Relaxed structures: ZrB2

In ZrB2, a fraction x of the Zr atoms was replaced by Nb. Every composition used one cell of 12 atoms with 4 of these sites, and the atoms and the lattice relaxed.

ZrNbB4 (Pmmm), relaxed in PBE (our DFT code):
{"group": "Pmmm", "cell": {"a": 3.135, "b": 3.437, "c": 5.433}, "sites": [["B", "2r", 0, 0.5, 0.3358], ["B", "2t", 0.5, 0.5, 0.1698], ["Nb", "1d", 0.5, 0, 0.5], ["Zr", "1a", 0, 0, 0]]}

ZrNbB4 (Pmmm), relaxed in PBEsol (VASP):
{"group": "Pmmm", "cell": {"a": 3.121, "b": 3.399, "c": 5.409}, "sites": [["B", "2r", 0, 0.5, 0.3358], ["B", "2t", 0.5, 0.5, 0.1698], ["Nb", "1d", 0.5, 0, 0.5], ["Zr", "1a", 0, 0, 0]]}

ZrNbB4 (Pmmm), relaxed in r2SCAN (our DFT code):
{"group": "Pmmm", "cell": {"a": 3.128, "b": 3.443, "c": 5.421}, "sites": [["B", "2r", 0, 0.5, 0.3359], ["B", "2t", 0.5, 0.5, 0.1699], ["Nb", "1d", 0.5, 0, 0.5], ["Zr", "1a", 0, 0, 0]]}

ZrNb3B8 (P6/mmm), relaxed in PBE (our DFT code):
{"group": "P6/mmm", "cell": {"a": 6.251, "c": 3.373}, "sites": [["B", "2d", "1/3", "2/3", 0.5], ["B", "6m", 0.1679, 0.3358, 0.5], ["Nb", "3f", 0, 0.5, 0], ["Zr", "1a", 0, 0, 0]]}
